Relaxed structures: Pd6AuZn

One point defect at a time was put into Pd6AuZn: Pd vacancy (next to 2 Au, 8 Pd and 2 Zn); Pd-on-Au antisite. The perfect cell has 32 atoms. Its lattice was held, and the atoms relaxed.

Pd6AuZn (P4/mmm), relaxed in r2SCAN (VASP):
{"group": "P4/mmm", "cell": {"a": 3.955, "c": 7.704}, "sites": [["Au", "1c", 0.5, 0.5, 0], ["Pd", "1a", 0, 0, 0], ["Pd", "1b", 0, 0, 0.5], ["Pd", "4i", 0, 0.5, 0.2593], ["Zn", "1d", 0.5, 0.5, 0.5]]}

Pd6AuZn (P4/mmm), relaxed in PBEsol (VASP):
{"group": "P4/mmm", "cell": {"a": 3.913, "c": 7.651}, "sites": [["Au", "1c", 0.5, 0.5, 0], ["Pd", "1a", 0, 0, 0], ["Pd", "1b", 0, 0, 0.5], ["Pd", "4i", 0, 0.5, 0.2582], ["Zn", "1d", 0.5, 0.5, 0.5]]}

A neutral Pd vacancy (next to 2 Au, 8 Pd and 2 Zn) in Pd6AuZn (P4/mmm), 32-atom cell, relaxed in r2SCAN (VASP):
{"group": "Imm2", "cell": {"a": 7.911, "b": 7.911, "c": 15.408}, "sites": [["Au", "4d", 0, 0.2468, 0.2512], ["Au", "4d", 0, 0.2519, 0.7513], ["Pd", "2a", 0, 0, 0.1207], ["Pd", "2a", 0, 0, 0.6228], ["Pd", "2a", 0, 0, 0.8794], ["Pd", "2b", 0, 0.5, 0.1167], ["Pd", "2b", 0, 0.5, 0.379], ["Pd", "2b", 0, 0.5, 0.621], ["Pd", "2b", 0, 0.5, 0.8826], ["Pd", "4c", 0.2352, 0, 0.497], ["Pd", "4c", 0.2468, 0, 0.2521], ["Pd", "4c", 0.2481, 0.5, 0.2506], ["Pd", "4c", 0.2496, 0.5, 0.4992], ["Pd", "8e", 0.2453, 0.2465, 0.3796], ["Pd", "8e", 0.2495, 0.2507, 0.12], ["Zn", "4d", 0, 0.2496, 0.4995], ["Zn", "4d", 0, 0.2501, 0.9992]]}

A neutral Pd vacancy (next to 2 Au, 8 Pd and 2 Zn) in Pd6AuZn (P4/mmm), 32-atom cell, relaxed in PBEsol (VASP):
{"group": "Imm2", "cell": {"a": 7.826, "b": 7.826, "c": 15.301}, "sites": [["Au", "4d", 0, 0.2466, 0.2514], ["Au", "4d", 0, 0.2514, 0.7511], ["Pd", "2a", 0, 0, 0.1214], ["Pd", "2a", 0, 0, 0.6226], ["Pd", "2a", 0, 0, 0.8789], ["Pd", "2b", 0, 0.5, 0.1182], ["Pd", "2b", 0, 0.5, 0.3786], ["Pd", "2b", 0, 0.5, 0.6215], ["Pd", "2b", 0, 0.5, 0.8812], ["Pd", "4c", 0.2378, 0, 0.4971], ["Pd", "4c", 0.2469, 0, 0.252], ["Pd", "4c", 0.248, 0.5, 0.2505], ["Pd", "4c", 0.2495, 0.5, 0.4993], ["Pd", "8e", 0.246, 0.2469, 0.379], ["Pd", "8e", 0.2496, 0.2505, 0.1206], ["Zn", "4d", 0, 0.2487, 0.4992], ["Zn", "4d", 0, 0.2504, 0.9993]]}

A neutral Pd-on-Au antisite in Pd6AuZn (P4/mmm), 32-atom cell, relaxed in r2SCAN (VASP):
{"group": "I4/mmm", "cell": {"a": 7.911, "c": 15.408}, "sites": [["Au", "2b", 0, 0, 0.5], ["Au", "4c", 0, 0.5, 0], ["Pd", "2a", 0, 0, 0], ["Pd", "8f", 0.25, 0.25, 0.25], ["Pd", "8h", 0.248, 0.248, 0], ["Pd", "16n", 0, 0.2484, 0.1292], ["Pd", "16n", 0, 0.2503, 0.3707], ["Zn", "4d", 0, 0.5, 0.25], ["Zn", "4e", 0, 0, 0.2501]]}

A neutral Pd-on-Au antisite in Pd6AuZn (P4/mmm), 32-atom cell, relaxed in PBEsol (VASP):
{"group": "I4/mmm", "cell": {"a": 7.826, "c": 15.301}, "sites": [["Au", "2a", 0, 0, 0], ["Au", "4c", 0, 0.5, 0], ["Pd", "2b", 0, 0, 0.5], ["Pd", "8f", 0.25, 0.25, 0.25], ["Pd", "8h", 0.2481, 0.2481, 0.5], ["Pd", "16n", 0, 0.2484, 0.3714], ["Pd", "16n", 0, 0.2504, 0.1288], ["Zn", "4d", 0, 0.5, 0.25], ["Zn", "4e", 0, 0, 0.2498]]}
